Relaxed structures: SrZnPF

The outermost plane of Zn on both faces of a (100) film of SrZnPF was replaced by Mg, Ni or Cd. The film has 16 atoms in its cell. They relaxed, at the in-plane lattice that an earlier step gave it.

A (100) film of SrZnPF, about 8 Å thick, relaxed in PBE (Quantum ESPRESSO):
16
Lattice="4.045 0 0 0 9.0726 0 0 0 19.0747" pbc="T T F"
F 2.022 4.927 6.368
P 0 1.272 6.458
Zn 2.022 0.153 6.708
Sr 0 6.143 6.731
Sr 2.022 3.156 8.298
F 0 4.552 8.506
Zn 0 0.015 8.572
P 2.022 7.536 8.58
P 0 1.537 10.494
Zn 2.022 9.057 10.502
F 2.022 4.521 10.568
Sr 0 5.917 10.776
Sr 2.022 2.93 12.344
Zn 0 8.92 12.367
P 2.022 7.801 12.616
F 0 4.145 12.706

A (100) film of SrZnPF, about 8 Å thick, with Mg for the outermost Zn, relaxed in PBE (Quantum ESPRESSO):
16
Lattice="4.045 0 0 0 9.0726 0 0 0 19.3373" pbc="T T F"
F 2.022 4.872 6.483
Mg 2.022 0.226 6.616
P 0 1.533 6.697
Sr 0 6.016 6.88
Sr 2.022 3.125 8.496
P 2.022 7.602 8.6
Zn 0 0.06 8.651
F 0 4.542 8.69
F 2.022 4.531 10.647
P 0 1.471 10.737
Zn 2.022 9.012 10.687
Sr 0 5.948 10.842
Sr 2.022 3.056 12.458
P 2.022 7.54 12.641
Mg 0 8.846 12.721
F 0 4.201 12.854

A (100) film of SrZnPF, about 8 Å thick, with Ni for the outermost Zn, relaxed in PBE (Quantum ESPRESSO):
16
Lattice="4.045 0 0 0 9.0726 0 0 0 19.3373" pbc="T T F"
F 2.022 4.812 6.348
P 0 0.228 6.374
Sr 0 6.048 6.829
Ni 2.022 8.824 7.032
Sr 2.022 2.786 7.983
F 0 4.035 8.19
Zn 0 8.955 8.742
P 2.022 7.461 8.86
P 0 1.611 10.478
Zn 2.022 0.117 10.596
F 2.022 5.038 11.147
Sr 0 6.287 11.354
Ni 0 0.249 12.305
Sr 2.022 3.024 12.508
F 0 4.26 12.989
P 2.022 8.844 12.964

A (100) film of SrZnPF, about 8 Å thick, with Cd for the outermost Zn, relaxed in PBE (Quantum ESPRESSO):
16
Lattice="4.045 0 0 0 9.0726 0 0 0 19.3373" pbc="T T F"
Cd 2.022 0.124 6.5
F 2.022 4.881 6.499
P 0 1.532 6.68
Sr 0 6.057 6.865
Sr 2.022 3.143 8.484
Zn 0 0.038 8.674
F 0 4.551 8.673
P 2.022 7.549 8.682
P 0 1.524 10.655
F 2.022 4.521 10.664
Zn 2.022 9.035 10.664
Sr 0 5.929 10.853
Sr 2.022 3.016 12.472
P 2.022 7.54 12.658
F 0 4.192 12.838
Cd 0 8.949 12.837
